CuAlNCl (R3m)

CuAlNCl was modelled from AgAlNCl (R3m; itself made from ZnO by substitution) by replacing Ag by Cu.

How was it computed?
PBE+D3(BJ): plane-wave DFT (VASP), gave the structure

Computing times, on virtual CPUs of a shared server
Method | k-points | One run
PBE+D3(BJ) (VASP) | 12×12×12 | 2.8 min on 1 CPU
One run is the wall time to compute the 4-atom cell from scratch, at fixed geometry with those k-points, plus any analysis of its bands, orbitals and charges, which differs between methods.

A machine-learned potential finds that this structure, once disturbed, distorts and gains at least 81 meV per atom. The density of states is a broadened average over interpolated bands, and can be 20% or more from the value at the Fermi level itself. In a related crystal, the mean Fermi velocity still moved on a denser k-mesh. The Fermi velocity is from interpolated bands, which at times puts it 10 to 20% too low.

Where are the atoms?
Trigonal, R3m (No. 160, hexagonal axes), with a = 3.407 Å, c = 18.652 Å
N 3a (0, 0, 0.6318)
Al 3a (0, 0, 0.5358)
Cl 3a (0, 0, 0.1201)
Cu 3a (0, 0, 0.9623)

What does the calculation predict?
Formation energy (eV/atom): PBE+D3(BJ) gives −0.025
Volume per atom (Å³): PBE+D3(BJ) gives 15.63
Density of states at E_F (states/eV per atom): PBE+D3(BJ) gives 0.47
Mean Fermi velocity (10⁵ m/s): PBE+D3(BJ) gives 2.4

It has no band gap in PBE+D3(BJ), and the states at the Fermi level are mainly Cu d and N p. Local-orbital vdW-DF-cx in the program SIESTA disagrees on the formation energy, giving −0.191 eV/atom.

What is known of its stability?
At 0 K, local-orbital vdW-DF-cx in the program SIESTA finds no imaginary vibration at the zone centre.